Relaxed structures: LaLuCu2O2Se2

In LaLuCu2O2Se2, every Se atom was replaced by S or Te. Each began in the structure of LaLuCu2O2Se2, and the atoms and the lattice relaxed within its symmetry.

LaLuCu2O2Se2 (P4mm), relaxed in HSE06 (our DFT code):
{"group": "P4mm", "cell": {"a": 3.944, "c": 8.821}, "sites": [["Cu", "2c", 0, 0.5, 0.6325], ["La", "1a", 0, 0, 0.0022], ["Lu", "1b", 0.5, 0.5, 0.2632], ["O", "2c", 0, 0.5, 0.1495], ["Se", "1a", 0, 0, 0.458], ["Se", "1b", 0.5, 0.5, 0.8126]]}

LaLuCu2O2Se2 (P4mm), relaxed in PBEsol+U (our DFT code):
{"group": "P4mm", "cell": {"a": 3.905, "c": 8.742}, "sites": [["Cu", "2c", 0, 0.5, 0.6322], ["La", "1a", 0, 0, 0.0008], ["Lu", "1b", 0.5, 0.5, 0.2656], ["O", "2c", 0, 0.5, 0.1503], ["Se", "1a", 0, 0, 0.4547], ["Se", "1b", 0.5, 0.5, 0.8139]]}

LaLuCu2O2S2 (P4mm), relaxed in PBEsol+U (our DFT code):
{"group": "P4mm", "cell": {"a": 3.837, "c": 8.405}, "sites": [["Cu", "2c", 0, 0.5, 0.6301], ["La", "1a", 0, 0, 0.9927], ["Lu", "1b", 0.5, 0.5, 0.2745], ["O", "2c", 0, 0.5, 0.1515], ["S", "1a", 0, 0, 0.4621], ["S", "1b", 0.5, 0.5, 0.8075]]}

LaLuCu2O2Te2 (P4mm), relaxed in PBEsol+U (our DFT code):
{"group": "P4mm", "cell": {"a": 4.015, "c": 9.324}, "sites": [["Cu", "2c", 0, 0.5, 0.634], ["La", "1a", 0, 0, 0.0145], ["Lu", "1b", 0.5, 0.5, 0.2523], ["O", "2c", 0, 0.5, 0.1489], ["Te", "1a", 0, 0, 0.4498], ["Te", "1b", 0.5, 0.5, 0.8178]]}

LaLuCu2O2Te2 (P4mm), held on the lattice of LaLuCu2O2Se2, relaxed in HSE06 (our DFT code):
{"group": "P4mm", "cell": {"a": 3.944, "c": 8.819}, "sites": [["Cu", "2c", 0, 0.5, 0.6332], ["La", "1a", 0, 0, 0.0084], ["Lu", "1b", 0.5, 0.5, 0.2603], ["O", "2c", 0, 0.5, 0.1497], ["Te", "1a", 0, 0, 0.4456], ["Te", "1b", 0.5, 0.5, 0.8202]]}

LaLuCu2O2Te2 (P4mm), held on the lattice of LaLuCu2O2Se2, relaxed in PBEsol (VASP):
{"group": "P4mm", "cell": {"a": 3.908, "c": 8.599}, "sites": [["Cu", "2c", 0, 0.5, 0.6329], ["La", "1a", 0, 0, 0.0042], ["Lu", "1b", 0.5, 0.5, 0.2648], ["O", "2c", 0, 0.5, 0.1503], ["Te", "1a", 0, 0, 0.4433], ["Te", "1b", 0.5, 0.5, 0.8213]]}

LaLuCu2O2Te2 (P4mm), held on the lattice of LaLuCu2O2Se2, relaxed in r2SCAN (our DFT code):
{"group": "P4mm", "cell": {"a": 3.933, "c": 8.773}, "sites": [["Cu", "2c", 0, 0.5, 0.6326], ["La", "1a", 0, 0, 0.0065], ["Lu", "1b", 0.5, 0.5, 0.262], ["O", "2c", 0, 0.5, 0.151], ["Te", "1a", 0, 0, 0.446], ["Te", "1b", 0.5, 0.5, 0.8184]]}

LaLuCu2O2Te2 (P4mm), held on the lattice of LaLuCu2O2Se2, relaxed in PBEsol+U (our DFT code):
{"group": "P4mm", "cell": {"a": 3.904, "c": 8.742}, "sites": [["Cu", "2c", 0, 0.5, 0.6328], ["La", "1a", 0, 0, 0.0068], ["Lu", "1b", 0.5, 0.5, 0.2624], ["O", "2c", 0, 0.5, 0.1504], ["Te", "1a", 0, 0, 0.4431], ["Te", "1b", 0.5, 0.5, 0.8214]]}
